Relaxed structures: IrNi2Au

Hydrostatic pressure was applied to IrNi2Au. The atoms and the lattice relaxed at each pressure.

IrNi2Au (Pmmm), at 1.5 GPa, spin-polarized, relaxed in PBE (VASP):
{"group": "Pmmm", "cell": {"a": 2.729, "b": 3.557, "c": 5.566}, "sites": [["Au", "1c", 0, 0, 0.5], ["Ir", "1a", 0, 0, 0], ["Ni", "2t", 0.5, 0.5, 0.2251]]}

IrNi2Au (Pmmm), at 3 GPa, spin-polarized, relaxed in PBE (VASP):
{"group": "Pmmm", "cell": {"a": 2.725, "b": 3.546, "c": 5.551}, "sites": [["Au", "1c", 0, 0, 0.5], ["Ir", "1a", 0, 0, 0], ["Ni", "2t", 0.5, 0.5, 0.2257]]}

IrNi2Au (Pmmm), at 4.5 GPa, spin-polarized, relaxed in PBE (VASP):
{"group": "Pmmm", "cell": {"a": 2.722, "b": 3.535, "c": 5.538}, "sites": [["Au", "1c", 0, 0, 0.5], ["Ir", "1a", 0, 0, 0], ["Ni", "2t", 0.5, 0.5, 0.2263]]}
